Computed properties of CuPTe2 (R-3m)

This crystal was built from CuSbSe2 (R-3m; itself made from SnSe by substitution) by replacing Se by Te, then replacing Sb by P.

PBEsol: plane-wave DFT, gave the structure
PET-OMat-S: machine-learned potential, relaxed for itself

Computing times, on virtual CPUs of a shared Intel Xeon (Granite Rapids) server
Method | k-points | One run
PBEsol | 10×10×10 | 45 s on 1 CPU
r2SCAN+D3(BJ)-ATM+SOC | 10×10×10 | 6.5 min on 1 CPU
PET-OMat-S | n/a | under 1 s on 1 CPU
One run is the wall time to compute the 4-atom cell from scratch, at fixed geometry with those k-points, plus any analysis of its bands, orbitals and charges, which differs between methods.

A machine-learned potential finds that this structure, once disturbed, distorts and gains at least 39 meV per atom. The density of states is a broadened average over interpolated bands, and can be 20% or more from the value at the Fermi level itself. The formation energy's elemental references include orthorhombic P. The Fermi velocity is from interpolated bands, which at times puts it 10 to 20% too low.

Trigonal, R-3m (No. 166, hexagonal axes), with a = 3.895 Å, c = 19.074 Å
Cu 3a (0, 0, 0)
Te 6c (0, 0, 0.2535)
P 3b (0, 0, 1/2)

Formation energy (eV/atom): PBEsol gives 0.099, PET-OMat-S gives 0.146
Volume per atom (Å³): PBEsol gives 20.88, PET-OMat-S gives 21.97
Bulk modulus (GPa): PET-OMat-S gives 68
Density of states at E_F (states/eV per atom): PBEsol gives 0.36
Highest phonon at Γ (cm⁻¹): PBEsol gives 272, PET-OMat-S gives 261
Mean Fermi velocity (10⁵ m/s): PBEsol gives 9.1

It has no band gap in PBEsol.

At 0 K, PBEsol finds no imaginary vibration at the zone centre, though PET-OMat-S finds it unstable, with imaginary vibration at the zone centre (down to 44i cm⁻¹). In PBEsol it is unstable against its elements.